Orthorhombic LiPb2C4 from first principles

This crystal was derived from LiGe2C4 (Amm2; itself made from LiC6 by substitution) by replacing Ge by Pb.

GPAW relaxed the cell in PBE, with GPAW's PBE PAW data sets, plane waves to 550 eV, Gaussian smearing of 0.1 eV. A copy was also relaxed with the machine-learned potential PET-OMAD-S.

Computing times, on virtual CPUs of a shared server
Method | k-points | One run
PBE (GPAW) | 10×8×8 | 5.6 min on 4 CPUs
r2SCAN (VASP) | 10×8×8 | not given
PET-OMAD-S | n/a | under 1 s on 1 CPU
One run is the wall time to compute the 7-atom cell from scratch, at fixed geometry with those k-points, plus any analysis of its bands, orbitals and charges, which differs between methods.

An atom moved by 0.8 Å as the cell relaxed, so its bonds may not be those that it was built with. The cell's proportions changed by 68% as it relaxed. A machine-learned potential finds that this structure, once disturbed, distorts and gains at least 229 meV per atom. The density of states is a broadened average over interpolated bands, and can be 20% or more from the value at the Fermi level itself. The formation energy's elemental references include diamond-cubic C.

The crystal is orthorhombic (Amm2). Its primitive cell in POSCAR format:
LiPb2C4
1.0
3.3879 0 0
0 2.6623 8.3943
0 -2.6623 8.3943
Li C Pb
1 4 2
Direct
0 0.9986 0.9986
0.5 0.2077 0.9569
0.5 0.7058 0.4576
0.5 0.4576 0.7058
0.5 0.9569 0.2077
0.5 0.0863 0.587
0.5 0.587 0.0863

Property | Method and value
Formation energy (eV/atom) | PBE gives 0.638, PET-OMAD-S gives 0.758
Volume per atom (Å³) | PBE gives 21.63, PET-OMAD-S gives 19.32
Density of states at E_F (states/eV per atom) | PBE gives 0.33

It has no band gap in PBE, and the states at the Fermi level are mainly Pb p and C p.

At 0 K, PET-OMAD-S finds it unstable, with imaginary vibration at the zone centre (down to 79i cm⁻¹). In PBE it is unstable against its elements.